Computed properties of CuSb2GaS5 (P3m1)

This crystal was built from CuSb2GaTe5 (P3m1; itself made from Ge2Sb2Te5 by substitution) by replacing Te by S.

Structure relaxed by PBE+D3(BJ) in the program VASP. Relaxed separately: rVV10 (Quantum ESPRESSO).

Computing times, on virtual CPUs of a shared server
Method | k-points | One run
PBE+D3(BJ) (VASP) | 10×10×2 | not given
rVV10 (Quantum ESPRESSO) | 10×10×2 | 2.3 min on 8 CPUs
r2SCAN+D3(BJ) (GPAW) | 10×10×2 | not given
One run is the wall time to compute the 9-atom cell from scratch, at fixed geometry with those k-points, plus any analysis of its bands, orbitals and charges, which differs between methods.

A machine-learned potential finds that this structure, once disturbed, distorts and gains at least 43 meV per atom. The density of states is a broadened average over interpolated bands, and can be 20% or more from the value at the Fermi level itself. The formation energy's elemental references include the S8 molecule.

The crystal is trigonal (P3m1). Its primitive cell in fractional coordinates:
a, b, c = 3.74, 3.74, 14.693 Å; α, β, γ = 90°, 90°, 120°
Cu 0.6667 0.3333 0.893
Ga 0.3333 0.6667 0.0838
Sb 0 0 0.3128
Sb 0 0 0.6978
S 0 0 0.9967
S 0.6667 0.3333 0.1857
S 0.3333 0.6667 0.8206
S 0.3333 0.6667 0.4144
S 0.6667 0.3333 0.5953

Method | Formation energy (eV/atom) | Volume per atom (Å³) | Density of states at E_F (states/eV per atom)
PBE+D3(BJ) | −0.359 | 19.77 | 0.18
rVV10 | −0.365 | 21.27 | 0.17

It has no band gap in PBE+D3(BJ).